Relaxed structures: SnGeO4

In SnGeO4, one O atom in 16 (next to 1 Ge and 2 Sn) was replaced by H, N or Cl. All runs used one cell of 24 atoms, in which the atoms and the lattice relaxed.

H substituting for O (next to 1 Ge and 2 Sn) in SnGeO4 (P2/c), 1 in 16, relaxed in r2SCAN:
24
Lattice="-0.033 -4.7811 -4.6093 0.051 -5.195 4.6015 -5.6155 0.2167 -4.656" pbc="T T T"
O -2.181 -4.235 -5.781
O -5.069 -4.41 -5.693
Ge -4.749 -6.043 -4.683
Ge -4.762 -1.025 -4.639
H -3.674 -5.348 -3.66
O -5.03 -2.623 -3.671
O -5.028 -7.654 -3.642
O -0.647 -5.164 -3.596
O -2.12 -2.804 -3.467
O -2.124 -7.731 -3.41
Sn -3.756 -8.604 -2.36
Sn -3.754 -3.665 -2.351
Sn -1.824 -1.137 -2.303
Sn -1.706 -6.141 -2.177
O -3.471 -6.866 -1.295
O -3.452 -1.979 -1.253
O -2.087 -4.442 -1.147
O -0.493 -7.165 -0.989
O -5.032 -4.643 -1.017
O -0.558 -2.122 -1.011
Ge -0.83 -8.76 0.014
Ge -0.824 -3.708 0.01
O -0.552 -5.329 1.005
O -3.447 -5.518 1.153

H substituting for O (next to 1 Ge and 2 Sn) in SnGeO4 (P2/c), 1 in 16, relaxed in PBEsol:
24
Lattice="-0.027 -4.7916 -4.6132 0.053 -5.2226 4.6221 -5.6258 0.2298 -4.6657" pbc="T T T"
O -2.193 -4.242 -5.782
O -5.09 -4.425 -5.707
Ge -4.747 -6.046 -4.672
Ge -4.762 -1.019 -4.651
O -5.044 -2.624 -3.668
O -5.039 -7.663 -3.63
H -3.662 -5.332 -3.634
O -0.63 -5.175 -3.6
O -2.138 -2.81 -3.468
O -2.133 -7.752 -3.414
Sn -3.764 -8.632 -2.349
Sn -3.768 -3.66 -2.341
Sn -1.818 -1.134 -2.303
Sn -1.686 -6.168 -2.174
O -3.461 -6.888 -1.29
O -2.108 -4.461 -1.157
O -3.443 -1.977 -1.236
O -0.473 -7.201 -0.985
O -5.045 -4.661 -1.023
O -0.545 -2.138 -1.018
Ge -0.829 -8.793 0.03
Ge -0.832 -3.724 0.011
O -0.548 -5.349 1.013
O -3.439 -5.538 1.165

N substituting for O (next to 1 Ge and 2 Sn) in SnGeO4 (P2/c), 1 in 16, spin-polarized, relaxed in r2SCAN:
24
Lattice="-0.0073 -4.8151 -4.5754 0.0098 -5.1946 4.5278 -5.5625 0.1911 -4.5619" pbc="T T T"
O -2.146 -4.307 -5.695
O -5.009 -4.448 -5.589
Ge -4.733 -6.075 -4.619
Ge -4.72 -1.055 -4.566
O -4.999 -7.687 -3.612
O -0.545 -5.168 -3.573
O -5.003 -2.658 -3.589
O -2.082 -7.877 -3.386
N -3.445 -5.37 -3.411
O -2.102 -2.833 -3.411
Sn -3.742 -8.662 -2.335
Sn -1.788 -6.155 -2.298
Sn -3.745 -3.642 -2.299
Sn -1.815 -1.152 -2.286
O -3.472 -6.952 -1.24
O -2.092 -4.462 -1.178
O -3.454 -1.973 -1.208
O -0.555 -7.156 -1.036
O -5.008 -4.641 -1.029
O -0.572 -2.129 -1
Ge -0.839 -8.765 -0.034
Ge -0.846 -3.75 -0.017
O -0.564 -5.372 0.963
O -3.442 -5.536 1.134

N substituting for O (next to 1 Ge and 2 Sn) in SnGeO4 (P2/c), 1 in 16, spin-polarized, relaxed in PBEsol:
24
Lattice="-0.0032 -4.8285 -4.5824 0.0091 -5.2113 4.5371 -5.5773 0.1946 -4.5671" pbc="T T T"
O -2.167 -4.327 -5.688
O -5.027 -4.462 -5.597
Ge -4.731 -6.091 -4.62
Ge -4.732 -1.052 -4.572
O -5.019 -7.702 -3.607
O -0.528 -5.172 -3.569
O -5.025 -2.657 -3.588
O -2.091 -7.901 -3.384
N -3.437 -5.384 -3.418
O -2.117 -2.833 -3.424
Sn -3.757 -8.688 -2.336
Sn -1.783 -6.17 -2.305
Sn -3.76 -3.66 -2.308
Sn -1.816 -1.156 -2.29
O -3.476 -6.968 -1.244
O -2.104 -4.478 -1.176
O -3.454 -1.988 -1.208
O -0.546 -7.179 -1.041
O -5.034 -4.655 -1.032
O -0.567 -2.138 -1.004
Ge -0.842 -8.787 -0.031
Ge -0.852 -3.763 -0.014
O -0.552 -5.383 0.975
O -3.441 -5.547 1.134

Cl substituting for O (next to 1 Ge and 2 Sn) in SnGeO4 (P2/c), 1 in 16, relaxed in r2SCAN:
24
Lattice="-0.1434 -4.9146 -4.7354 0.0581 -5.2346 4.616 -5.7841 0.1127 -4.8004" pbc="T T T"
O -2.246 -4.375 -6.012
O -5.347 -4.602 -5.925
Ge -5.237 -6.299 -4.997
Ge -4.881 -1.175 -4.744
O -5.285 -7.871 -3.906
Cl -3.551 -5.387 -3.831
O -5.179 -2.801 -3.803
O -0.681 -5.331 -3.693
O -2.254 -7.964 -3.585
O -2.225 -2.904 -3.502
Sn -3.945 -8.819 -2.583
Sn -1.884 -1.193 -2.361
Sn -1.866 -6.325 -2.297
Sn -3.925 -3.595 -2.303
O -3.619 -7.114 -1.398
O -2.224 -4.53 -1.274
O -3.624 -1.941 -1.276
O -0.647 -7.392 -1.151
O -5.147 -4.783 -1.155
O -0.599 -2.157 -1.028
Ge -0.953 -8.992 -0.068
Ge -0.907 -3.764 -0.092
O -0.659 -5.467 0.869
O -3.55 -5.656 1.076

Cl substituting for O (next to 1 Ge and 2 Sn) in SnGeO4 (P2/c), 1 in 16, relaxed in PBEsol:
24
Lattice="-0.1384 -4.922 -4.739 0.0548 -5.2537 4.6311 -5.7884 0.1195 -4.8046" pbc="T T T"
O -2.253 -4.378 -6.022
O -5.356 -4.614 -5.93
Ge -5.234 -6.309 -4.991
Ge -4.883 -1.174 -4.748
O -5.299 -7.883 -3.894
Cl -3.533 -5.383 -3.843
O -5.192 -2.805 -3.802
O -0.672 -5.337 -3.688
O -2.264 -7.971 -3.584
O -2.239 -2.904 -3.505
Sn -3.949 -8.84 -2.573
Sn -1.88 -1.195 -2.363
Sn -1.863 -6.335 -2.291
Sn -3.938 -3.603 -2.294
O -3.615 -7.129 -1.393
O -2.235 -4.543 -1.266
O -3.613 -1.948 -1.261
O -0.633 -7.421 -1.157
O -5.165 -4.802 -1.152
O -0.585 -2.165 -1.032
Ge -0.958 -9.015 -0.053
Ge -0.908 -3.773 -0.083
O -0.652 -5.477 0.884
O -3.546 -5.672 1.09
